Ni6Ga4AlSn (I4/mmm)

Ni6Ga4AlSn was modelled from Ni3Ga2Al (P4/mmm) by replacing 50% of the Al by In in an ordered pattern, then replacing In by Sn.

How was it computed?
Our DFT code relaxed the cell in r2SCAN, with our DFT code's soft PAW datasets, plane waves to 500 eV, Gaussian smearing of 0.1 eV. A copy was also relaxed with PBEsol (our DFT code) and the machine-learned potential MACE-MPA-0.

Computing times, on virtual CPUs of a shared AMD EPYC server
Method | k-points | One run
r2SCAN (our DFT code) | 8×8×8 | 2 min on 1 CPU
PBEsol (our DFT code) | 8×8×8 | 72 s on 1 CPU
rMS-RPBEl (VASP) | 8×8×8 | not given
r2SCAN (our DFT code, second run) | 8×8×8 | 73 s on 1 CPU
MACE-MPA-0 | n/a | under 1 s on 1 CPU
PBEsol+DMFT (w2dynamics) | 8×8×8 | not given
One run is the wall time to compute the 12-atom cell from scratch, at fixed geometry with those k-points, plus any analysis of its bands, orbitals and charges, which differs between methods. DMFT's k-points and times are for primitive cells, which can have fewer atoms, and one run covers its bands and all the iterations of its loop.

The properties listed below are for a state with no moment on Ni. The density of states is a broadened average over interpolated bands, and can be 20% or more from the value at the Fermi level itself.

Where are the atoms?
Tetragonal, I4/mmm (No. 139), with a = 4.141 Å, c = 17.446 Å
Sn 2b (0, 0, 1/2)
Al 2a (0, 0, 0)
Ni 4d (0, 1/2, 1/4), 8g (0, 1/2, 0.0914)
Ga 4e (0, 0, 0.3283), 4e (0, 0, 0.1678)

What does the calculation predict?
Formation energy (eV/atom): r2SCAN gives −0.332, PBEsol gives −0.390, MACE-MPA-0 gives −0.335
Volume per atom (Å³): r2SCAN gives 12.47, PBEsol gives 12.40, MACE-MPA-0 gives 12.93
Bulk modulus (GPa): PBEsol gives 169, MACE-MPA-0 gives 148
Density of states within 0.4 eV of E_F (states/eV per atom): r2SCAN gives 0.37, PBEsol gives 0.39
Shear modulus (GPa): PBEsol gives 46, MACE-MPA-0 gives 28
Debye temperature from elasticity (K): PBEsol gives 333, MACE-MPA-0 gives 262
Highest phonon at Γ (cm⁻¹): r2SCAN gives 278, PBEsol gives 274, MACE-MPA-0 gives 266

It has no band gap in r2SCAN, and the states at the Fermi level are mainly Ni d and Ga p. Dynamical mean-field theory (PBEsol+DMFT in w2dynamics; U = 8.5 eV and J = 0.93 eV on Ni d) describes the paramagnet at 600 K. Such results depend on U and J. The paramagnet is a Fermi liquid. It has a mass enhancement of 1.2 and no large unscreened d moment.

What is known of its stability?
At 0 K, r2SCAN finds no imaginary vibration at the zone centre.